Crystal record: CaPbCu4O6 (P21/m)

This crystal was built from CaCu2O3 (Pmmn) by making a 2 + 2 superlattice of Ca and Pb (100) planes.

Method
The geometry is from r2SCAN (our DFT code, 500 eV cutoff) under symmetry constraints. Values from PBEsol (our DFT code) and the machine-learned potential SevenNet-l3i5 follow a separate relaxation.

Computing times, on virtual CPUs of a shared AMD EPYC server
Method | k-points | One run
r2SCAN (our DFT code) | 6×3×2 | 2.2 min on 2 CPUs
r2SCAN (VASP) | 6×3×2 | not given
PBEsol (our DFT code) | 6×3×2 | 86 s on 1 CPU
LAK (VASP) | 6×3×2 | not given
TM (VASP) | 6×3×2 | not given
SevenNet-l3i5 | n/a | 1.1 s on 1 CPU
PBEsol+DMFT (w2dynamics) | 10×4×4 | not given
One run is the wall time to compute the 24-atom cell from scratch, at fixed geometry with those k-points, plus any analysis of its bands, orbitals and charges, which differs between methods. DMFT's k-points and times are for primitive cells, which can have fewer atoms, and one run covers its bands and all the iterations of its loop.

Structure
data_CaPbCu4O6
_symmetry_space_group_name_H-M 'P21/m'
_symmetry_Int_Tables_number 11
_cell_length_a 3.774
_cell_length_b 10.376
_cell_length_c 8.074
_cell_angle_alpha 90
_cell_angle_beta 90.37
_cell_angle_gamma 90
loop_
_atom_site_label
_atom_site_fract_x
_atom_site_fract_y
_atom_site_fract_z
O1 0.1878 0.75 0.1257
O2 0.7731 0.25 0.3772
O3 0.6272 0.0718 0.1202
O4 0.5339 0.0921 0.6292
Pb1 0.1018 0.25 0.1309
Ca1 0.0661 0.25 0.6223
Cu1 0.4154 0.5903 0.1252
Cu2 0.5981 0.082 0.3759

Ca has 6 O at 2.25 to 2.59 Å; Cu has 4 O at 1.86 to 2.07 Å; Pb has 6 O at 2.34 to 2.71 Å.

Stability
At 0 K, PBEsol finds no imaginary vibration at the zone centre.

Properties
Property | r2SCAN | PBEsol | SevenNet-l3i5
Formation energy (eV/atom) | −1.157 | −1.043 | −1.021
Volume per atom (Å³) | 13.17 | 13.02 | 13.49
Bulk modulus (GPa) | n/a | 68 | 58
Shear modulus (GPa) | n/a | 23 | 21
Debye temperature from elasticity (K) | n/a | 272 | 260

It has no band gap in r2SCAN. The hybrid HSE06 in our DFT code has no result, as it relaxes the crystal to another structure. Dynamical mean-field theory (PBEsol+DMFT in w2dynamics; U = 9.4 eV and J = 0.98 eV on Cu d; a static U of 8 eV on O p) describes the paramagnet at 600 K. Such results depend on U and J, and a gap is typically 0.6 eV off. The paramagnet is an insulator, whose states are 46% Cu d just below the gap and 78% just above. It has a gap of about 1.6 eV and unscreened d moments of up to 0.8 μB.